Relaxed structures: Mg2ZnO3

One point defect at a time was put into Mg2ZnO3: Zn-on-Mg antisite; Zn vacancy. The perfect cell has 24 atoms. Its lattice was held, and the atoms relaxed.

A neutral Zn-on-Mg antisite in Mg2ZnO3 (P-3m1), 24-atom cell, relaxed in PBEsol:
{"group": "P3m1", "cell": {"a": 5.993, "c": 7.307}, "sites": [["Mg", "1c", "2/3", "1/3", 0.3309], ["Mg", "3d", 0.1665, 0.3329, 0.3343], ["Mg", "3d", 0.5001, 0.0001, 0.6667], ["O", "1a", 0, 0, 0.1718], ["O", "1b", "1/3", "2/3", 0.5006], ["O", "1c", "2/3", "1/3", 0.8286], ["O", "3d", 0.0002, 0.5001, 0.1713], ["O", "3d", 0.1678, 0.3356, 0.8308], ["O", "3d", 0.3371, 0.1686, 0.4979], ["Zn", "1a", 0, 0, 0.6634], ["Zn", "1b", "1/3", "2/3", 0.0033], ["Zn", "3d", 0.3325, 0.1662, 0.9995]]}

A neutral Zn vacancy in Mg2ZnO3 (P-3m1), 24-atom cell, spin-polarized, relaxed in PBEsol:
{"group": "P-3m1", "cell": {"a": 5.993, "c": 7.307}, "sites": [["Mg", "2d", "1/3", "2/3", 0.3412], ["Mg", "6i", 0.1639, 0.3278, 0.6732], ["O", "1b", 0, 0, 0.5], ["O", "2d", "1/3", "2/3", 0.8284], ["O", "3f", 0, 0.5, 0.5], ["O", "6i", 0.1759, 0.3518, 0.1726], ["Zn", "3e", 0, 0.5, 0]]}
